Relaxed structures: C6H4BrNO

Hydrostatic pressure was applied to C6H4BrNO. The atoms and the lattice relaxed at each pressure.

C6H4BrNO (P21), relaxed in optPBE-vdW (VASP) (doubtful: this method may have relaxed the cell to another structure than the given one):
{"group": "P2_1", "cell": {"a": 7.508, "b": 3.894, "c": 11.416, "beta": 106.85}, "sites": [["Br", "2a", 0.1164, 0.1097, 0.9052], ["C", "2a", 0.1656, 0.427, 0.6902], ["C", "2a", 0.2593, 0.2797, 0.8028], ["C", "2a", 0.2702, 0.5557, 0.6169], ["C", "2a", 0.442, 0.8828, 0.2289], ["C", "2a", 0.4543, 0.2542, 0.8443], ["C", "2a", 0.4657, 0.5343, 0.6576], ["H", "2a", 0.0147, 0.4466, 0.6618], ["H", "2a", 0.2029, 0.6765, 0.5293], ["H", "2a", 0.2906, 0.867, 0.2001], ["H", "2a", 0.4768, 0.6347, 0.068], ["N", "2a", 0.4382, 0.1796, 0.4213], ["O", "2a", 0.2653, 0.1889, 0.3817]]}

C6H4BrNO (P21), at 1 GPa, relaxed in r2SCAN+D3(BJ) (our DFT code) (doubtful: two programs disagree under rVV10):
{"group": "P2_1", "cell": {"a": 7.303, "b": 3.699, "c": 11.079, "beta": 108.33}, "sites": [["Br", "2a", 0.1093, 0.088, 0.9058], ["C", "2a", 0.1552, 0.4194, 0.6867], ["C", "2a", 0.2535, 0.2675, 0.8037], ["C", "2a", 0.2607, 0.5578, 0.6131], ["C", "2a", 0.4412, 0.8847, 0.2245], ["C", "2a", 0.4542, 0.2465, 0.8491], ["C", "2a", 0.4617, 0.5402, 0.6578], ["H", "2a", 0, 0.9377, 0.3435], ["H", "2a", 0.1905, 0.6846, 0.5227], ["H", "2a", 0.2853, 0.8742, 0.1929], ["H", "2a", 0.4733, 0.6237, 0.0599], ["N", "2a", 0.4399, 0.1985, 0.4202], ["O", "2a", 0.2645, 0.2139, 0.3762]]}

C6H4BrNO (P21), at 1 GPa, relaxed in rVV10 (our DFT code) (doubtful: two programs disagree under rVV10):
{"group": "P2_1", "cell": {"a": 7.335, "b": 3.693, "c": 11.06, "beta": 108.86}, "sites": [["Br", "2a", 0.1039, 0.088, 0.9057], ["C", "2a", 0.1525, 0.4214, 0.6846], ["C", "2a", 0.2506, 0.2691, 0.8033], ["C", "2a", 0.2585, 0.5591, 0.6108], ["C", "2a", 0.4422, 0.8848, 0.2231], ["C", "2a", 0.4522, 0.2474, 0.8504], ["C", "2a", 0.4607, 0.5407, 0.6573], ["H", "2a", 0.0035, 0.9411, 0.3472], ["H", "2a", 0.1876, 0.6861, 0.5191], ["H", "2a", 0.2855, 0.8721, 0.1902], ["H", "2a", 0.4747, 0.624, 0.0573], ["N", "2a", 0.4397, 0.1919, 0.4214], ["O", "2a", 0.2618, 0.2108, 0.3755]]}

C6H4BrNO (P21), at 1 GPa, relaxed in optPBE-vdW (VASP) (doubtful: it relaxed to a cell whose proportions differ from the given one's by over 8%):
{"group": "P2_1", "cell": {"a": 6.898, "b": 3.817, "c": 11.567, "beta": 105.71}, "sites": [["Br", "2a", 0.1017, 0.0288, 0.9035], ["C", "2a", 0.1424, 0.3647, 0.6901], ["C", "2a", 0.2489, 0.5337, 0.6197], ["C", "2a", 0.2489, 0.2361, 0.8023], ["C", "2a", 0.435, 0.9269, 0.2257], ["C", "2a", 0.4592, 0.2628, 0.8455], ["C", "2a", 0.4598, 0.5621, 0.6614], ["H", "2a", 0.0207, 0.8418, 0.3395], ["H", "2a", 0.1716, 0.6446, 0.5329], ["H", "2a", 0.2719, 0.9537, 0.1954], ["H", "2a", 0.4621, 0.6578, 0.0668], ["N", "2a", 0.4427, 0.2444, 0.4147], ["O", "2a", 0.2569, 0.2794, 0.3747]]}

C6H4BrNO (P21), at 2 GPa, relaxed in rVV10 (our DFT code) (doubtful: this method may have relaxed the cell to another structure than the given one):
{"group": "P2_1", "cell": {"a": 6.809, "b": 3.664, "c": 11.292, "beta": 107.17}, "sites": [["Br", "2a", 0.0956, 0.0205, 0.9058], ["C", "2a", 0.1346, 0.3655, 0.6872], ["C", "2a", 0.2413, 0.538, 0.6152], ["C", "2a", 0.2446, 0.2323, 0.8034], ["C", "2a", 0.4347, 0.9255, 0.2232], ["C", "2a", 0.4565, 0.5641, 0.6596], ["C", "2a", 0.459, 0.2582, 0.8494], ["H", "2a", 0.0318, 0.8446, 0.3438], ["H", "2a", 0.1607, 0.654, 0.5257], ["H", "2a", 0.2682, 0.9516, 0.191], ["H", "2a", 0.4591, 0.6503, 0.0597], ["N", "2a", 0.4432, 0.2466, 0.4174], ["O", "2a", 0.2547, 0.2854, 0.3736]]}

C6H4BrNO (P21), at 2 GPa, relaxed in optPBE-vdW (VASP) (doubtful: this method may have relaxed the cell to another structure than the given one):
{"group": "P2_1", "cell": {"a": 6.831, "b": 3.722, "c": 11.432, "beta": 106.51}, "sites": [["Br", "2a", 0.0985, 0.0216, 0.9046], ["C", "2a", 0.1373, 0.3628, 0.6886], ["C", "2a", 0.2438, 0.5356, 0.6175], ["C", "2a", 0.2464, 0.2318, 0.8029], ["C", "2a", 0.4347, 0.9271, 0.2243], ["C", "2a", 0.4574, 0.5646, 0.6607], ["C", "2a", 0.4595, 0.2593, 0.8475], ["H", "2a", 0.0278, 0.8389, 0.3417], ["H", "2a", 0.1643, 0.6499, 0.5295], ["H", "2a", 0.2694, 0.955, 0.1931], ["H", "2a", 0.4597, 0.6521, 0.0633], ["N", "2a", 0.4441, 0.2499, 0.4157], ["O", "2a", 0.2559, 0.2881, 0.3735]]}

C6H4BrNO (P21), at 3 GPa, relaxed in r2SCAN+D3(BJ) (our DFT code) (doubtful: two programs disagree under rVV10):
{"group": "P2_1", "cell": {"a": 6.657, "b": 3.62, "c": 11.217, "beta": 107.04}, "sites": [["Br", "2a", 0.0966, 0.0098, 0.9061], ["C", "2a", 0.13, 0.3606, 0.6883], ["C", "2a", 0.2362, 0.5384, 0.616], ["C", "2a", 0.244, 0.2244, 0.8036], ["C", "2a", 0.4328, 0.9269, 0.2245], ["C", "2a", 0.4543, 0.5679, 0.6593], ["C", "2a", 0.4617, 0.2526, 0.8485], ["H", "2a", 0.0386, 0.8367, 0.3413], ["H", "2a", 0.1531, 0.6581, 0.5273], ["H", "2a", 0.2641, 0.958, 0.1933], ["H", "2a", 0.4541, 0.641, 0.0614], ["N", "2a", 0.4464, 0.26, 0.4173], ["O", "2a", 0.257, 0.3023, 0.374]]}

C6H4BrNO (P21), at 3 GPa, relaxed in rVV10 (our DFT code) (doubtful: two programs disagree under rVV10):
{"group": "P2_1", "cell": {"a": 6.768, "b": 3.615, "c": 11.153, "beta": 107.63}, "sites": [["Br", "2a", 0.0953, 0.0121, 0.9064], ["C", "2a", 0.1329, 0.3702, 0.6869], ["C", "2a", 0.2392, 0.5468, 0.6144], ["C", "2a", 0.245, 0.2275, 0.8036], ["C", "2a", 0.4325, 0.9191, 0.2234], ["C", "2a", 0.4564, 0.5673, 0.6589], ["C", "2a", 0.4614, 0.2476, 0.8497], ["H", "2a", 0.0349, 0.8545, 0.3434], ["H", "2a", 0.1566, 0.6731, 0.5252], ["H", "2a", 0.2644, 0.9404, 0.1915], ["H", "2a", 0.4549, 0.6307, 0.0592], ["N", "2a", 0.4432, 0.2539, 0.4183], ["O", "2a", 0.253, 0.2936, 0.3738]]}

C6H4BrNO (P21), at 3 GPa, relaxed in optPBE-vdW (VASP) (doubtful: this method may have relaxed the cell to another structure than the given one):
{"group": "P2_1", "cell": {"a": 6.791, "b": 3.653, "c": 11.294, "beta": 107.0}, "sites": [["Br", "2a", 0.0977, 0.0148, 0.9059], ["C", "2a", 0.1352, 0.3653, 0.6882], ["C", "2a", 0.2412, 0.5419, 0.6163], ["C", "2a", 0.2463, 0.2278, 0.8034], ["C", "2a", 0.4331, 0.9237, 0.2241], ["C", "2a", 0.4568, 0.5669, 0.6597], ["C", "2a", 0.4613, 0.2524, 0.8485], ["H", "2a", 0.0313, 0.8445, 0.3419], ["H", "2a", 0.1598, 0.6632, 0.5279], ["H", "2a", 0.2664, 0.9491, 0.1928], ["H", "2a", 0.4562, 0.6397, 0.0615], ["N", "2a", 0.444, 0.2542, 0.4172], ["O", "2a", 0.2543, 0.2932, 0.3738]]}
